Relaxed structures: Ba4TiRuO8

A uniaxial stress strained Ba4TiRuO8 along [010]. Positive strain is tensile. Indices refer to the conventional cell of the ordered crystal (Cmmm). On the tetragonal axes of the simpler crystal in which Ru and Ti aren't told apart, [010] is of the type <001>. The atoms and the rest of the lattice relaxed, so that the only stress is the imposed one.

Ba4TiRuO8 (Cmmm), spin-polarized, relaxed in HSE06 (VASP):
{"group": "Cmmm", "cell": {"a": 5.695, "b": 13.178, "c": 5.692}, "sites": [["Ba", "4i", 0, 0.3581, 0], ["Ba", "4j", 0, 0.1428, 0.5], ["O", "4i", 0, 0.1483, 0], ["O", "4j", 0, 0.3509, 0.5], ["O", "8o", 0.2461, 0.5, 0.253], ["Ru", "2a", 0, 0, 0], ["Ti", "2c", 0, 0.5, 0.5]]}

Ba4TiRuO8 (Cmmm), -0.5% uniaxial strain along [010], spin-polarized, relaxed in HSE06 (VASP):
{"group": "Cmmm", "cell": {"a": 5.701, "b": 13.116, "c": 5.698}, "sites": [["Ba", "4i", 0, 0.3579, 0], ["Ba", "4j", 0, 0.1429, 0.5], ["O", "4i", 0, 0.1489, 0], ["O", "4j", 0, 0.3506, 0.5], ["O", "8o", 0.2461, 0.5, 0.2529], ["Ru", "2a", 0, 0, 0], ["Ti", "2c", 0, 0.5, 0.5]]}

Ba4TiRuO8 (Cmmm), -0.5% uniaxial strain along [010], spin-polarized, relaxed in PBEsol (VASP):
{"group": "Cmmm", "cell": {"a": 5.647, "b": 13.084, "c": 5.645}, "sites": [["Ba", "4i", 0, 0.3564, 0], ["Ba", "4j", 0, 0.144, 0.5], ["O", "4i", 0, 0.1523, 0], ["O", "4j", 0, 0.3491, 0.5], ["O", "8o", 0.248, 0.5, 0.2515], ["Ru", "2a", 0, 0, 0], ["Ti", "2c", 0, 0.5, 0.5]]}

Ba4TiRuO8 (Cmmm), -0.5% uniaxial strain along [010], spin-polarized, relaxed in r2SCAN (VASP):
{"group": "Cmmm", "cell": {"a": 5.726, "b": 13.141, "c": 5.722}, "sites": [["Ba", "4i", 0, 0.3576, 0], ["Ba", "4j", 0, 0.1432, 0.5], ["O", "4i", 0, 0.1499, 0], ["O", "4j", 0, 0.3498, 0.5], ["O", "8o", 0.2461, 0.5, 0.2528], ["Ru", "2a", 0, 0, 0], ["Ti", "2c", 0, 0.5, 0.5]]}

Ba4TiRuO8 (Cmmm), -1% uniaxial strain along [010], spin-polarized, relaxed in HSE06 (VASP):
{"group": "Cmmm", "cell": {"a": 5.708, "b": 13.05, "c": 5.705}, "sites": [["Ba", "4i", 0, 0.3578, 0], ["Ba", "4j", 0, 0.143, 0.5], ["O", "4i", 0, 0.1494, 0], ["O", "4j", 0, 0.3502, 0.5], ["O", "8o", 0.2462, 0.5, 0.2529], ["Ru", "2a", 0, 0, 0], ["Ti", "2c", 0, 0.5, 0.5]]}

Ba4TiRuO8 (Cmmm), -1% uniaxial strain along [010], spin-polarized, relaxed in PBEsol (VASP):
{"group": "Cmmm", "cell": {"a": 5.654, "b": 13.018, "c": 5.653}, "sites": [["Ba", "4i", 0, 0.3564, 0], ["Ba", "4j", 0, 0.144, 0.5], ["O", "4i", 0, 0.1527, 0], ["O", "4j", 0, 0.3487, 0.5], ["O", "8o", 0.248, 0.5, 0.2515], ["Ru", "2a", 0, 0, 0], ["Ti", "2c", 0, 0.5, 0.5]]}

Ba4TiRuO8 (Cmmm), -1% uniaxial strain along [010], spin-polarized, relaxed in r2SCAN (VASP):
{"group": "Cmmm", "cell": {"a": 5.733, "b": 13.075, "c": 5.729}, "sites": [["Ba", "4i", 0, 0.3575, 0], ["Ba", "4j", 0, 0.1432, 0.5], ["O", "4i", 0, 0.1504, 0], ["O", "4j", 0, 0.3494, 0.5], ["O", "8o", 0.2461, 0.5, 0.2528], ["Ru", "2a", 0, 0, 0], ["Ti", "2c", 0, 0.5, 0.5]]}

Ba4TiRuO8 (Cmmm), -1.5% uniaxial strain along [010], spin-polarized, relaxed in HSE06 (VASP):
{"group": "Cmmm", "cell": {"a": 5.714, "b": 12.984, "c": 5.711}, "sites": [["Ba", "4i", 0, 0.3577, 0], ["Ba", "4j", 0, 0.1431, 0.5], ["O", "4i", 0, 0.1499, 0], ["O", "4j", 0, 0.3499, 0.5], ["O", "8o", 0.2462, 0.5, 0.2529], ["Ru", "2a", 0, 0, 0], ["Ti", "2c", 0, 0.5, 0.5]]}

Ba4TiRuO8 (Cmmm), -1.5% uniaxial strain along [010], spin-polarized, relaxed in PBEsol (VASP):
{"group": "Cmmm", "cell": {"a": 5.662, "b": 12.953, "c": 5.661}, "sites": [["Ba", "4i", 0, 0.3564, 0], ["Ba", "4j", 0, 0.1439, 0.5], ["O", "4i", 0, 0.153, 0], ["O", "4j", 0, 0.3484, 0.5], ["O", "8o", 0.248, 0.5, 0.2515], ["Ru", "2a", 0, 0, 0], ["Ti", "2c", 0, 0.5, 0.5]]}

Ba4TiRuO8 (Cmmm), -1.5% uniaxial strain along [010], spin-polarized, relaxed in r2SCAN (VASP):
{"group": "Cmmm", "cell": {"a": 5.74, "b": 13.009, "c": 5.736}, "sites": [["Ba", "4i", 0, 0.3574, 0], ["Ba", "4j", 0, 0.1433, 0.5], ["O", "4i", 0, 0.1509, 0], ["O", "4j", 0, 0.3491, 0.5], ["O", "8o", 0.2462, 0.5, 0.2528], ["Ru", "2a", 0, 0, 0], ["Ti", "2c", 0, 0.5, 0.5]]}

Ba4TiRuO8 (Cmmm), -1.5% uniaxial strain along [010], other dimensions held, spin-polarized, relaxed in HSE06 (VASP):
{"group": "Cmmm", "cell": {"a": 5.694, "b": 12.984, "c": 5.691}, "sites": [["Ba", "4i", 0, 0.3574, 0], ["Ba", "4j", 0, 0.1434, 0.5], ["O", "4i", 0, 0.1499, 0], ["O", "4j", 0, 0.3497, 0.5], ["O", "8o", 0.2461, 0.5, 0.2529], ["Ru", "2a", 0, 0, 0], ["Ti", "2c", 0, 0.5, 0.5]]}

Ba4TiRuO8 (Cmmm), -1.5% uniaxial strain along [010], other dimensions held, spin-polarized, relaxed in PBEsol (VASP):
{"group": "Cmmm", "cell": {"a": 5.639, "b": 12.953, "c": 5.638}, "sites": [["Ba", "4i", 0, 0.3561, 0], ["Ba", "4j", 0, 0.1443, 0.5], ["O", "4i", 0, 0.1533, 0], ["O", "4j", 0, 0.3482, 0.5], ["O", "8o", 0.248, 0.5, 0.2515], ["Ru", "2a", 0, 0, 0], ["Ti", "2c", 0, 0.5, 0.5]]}

Ba4TiRuO8 (Cmmm), -1.5% uniaxial strain along [010], other dimensions held, spin-polarized, relaxed in r2SCAN (VASP):
{"group": "Cmmm", "cell": {"a": 5.719, "b": 13.009, "c": 5.715}, "sites": [["Ba", "4i", 0, 0.3571, 0], ["Ba", "4j", 0, 0.1435, 0.5], ["O", "4i", 0, 0.151, 0], ["O", "4j", 0, 0.3489, 0.5], ["O", "8o", 0.2461, 0.5, 0.2528], ["Ru", "2a", 0, 0, 0], ["Ti", "2c", 0, 0.5, 0.5]]}
